Crystal record: Zr2HgSn (P4/mmm)

This crystal was derived from Zr2ZnAl (P4/mmm) by replacing Zn by Hg, then replacing Al by Sn.

r2SCAN: meta-GGA DFT (VASP), gave the structure
HSE06: hybrid DFT (VASP), at the r2SCAN geometry
PBEsol: plane-wave DFT (VASP), relaxed for itself
RPA@r2SCAN: random-phase approximation (VASP), at the r2SCAN geometry

Computing times, on virtual CPUs of a shared Intel Xeon server
Method | k-points | One run
r2SCAN (VASP) | 13×13×5 | not given
r2SCAN (GPAW) | 13×13×5 | 1.8 min on 6 CPUs
PBEsol (VASP) | 13×13×5 | not given
rSCAN (VASP) | 13×13×5 | not given
TM (VASP) | 13×13×5 | not given
HSE06 (VASP) | 10×10×4 | not given
RPA@r2SCAN (VASP) | n/a | not given
One run is the wall time to compute the 4-atom cell from scratch, at fixed geometry with those k-points, plus any analysis of its bands, orbitals and charges, which differs between methods. HSE06 (VASP) takes its exact exchange from every second k-point along each axis. The RPA's time for a cell covers about twenty starts of its program, on the primitive cell and several k-meshes, which count as one run.

The RPA's numerical error is about 5 meV per atom in a crystal with a clear gap and 15 in one without, or at times three times that, so it doesn't resolve smaller differences. The Fermi velocity is from interpolated bands, which at times puts it 10 to 20% too low. HSE06 tends to make a metal's bands too wide and its moments too large, so a GGA is often nearer to measurement. The density of states is a broadened average over interpolated bands, and can be 20% or more from the value at the Fermi level itself. The k-mesh alone can make changes of about 3% in the density of states, so its trend here is hardly resolved.

data_Zr2HgSn
_symmetry_space_group_name_H-M 'P4/mmm'
_symmetry_Int_Tables_number 123
_cell_length_a 3.171
_cell_length_b 3.171
_cell_length_c 8.611
_cell_angle_alpha 90
_cell_angle_beta 90
_cell_angle_gamma 90
loop_
_atom_site_label
_atom_site_fract_x
_atom_site_fract_y
_atom_site_fract_z
Sn1 0.5 0.5 0.5
Hg1 0.5 0.5 0
Zr1 0 0 0.2489

At 0 K, the machine-learned potential PET-OMat-S finds no imaginary vibration in a supercell of 64 atoms.

Property | Method and value
Formation energy (eV/atom) | r2SCAN gives −0.344, PBEsol gives −0.411, RPA@r2SCAN gives −0.363
Volume per atom (Å³) | r2SCAN gives 21.65, PBEsol gives 21.01
Density of states at E_F (states/eV per atom) | r2SCAN gives 0.70, HSE06 gives 0.61, PBEsol gives 0.74
Mean Fermi velocity (10⁵ m/s) | r2SCAN gives 4.3, HSE06 gives 4.9, PBEsol gives 4.2

It has no band gap in r2SCAN, and the states at the Fermi level are mainly Zr d. It has none in HSE06 either.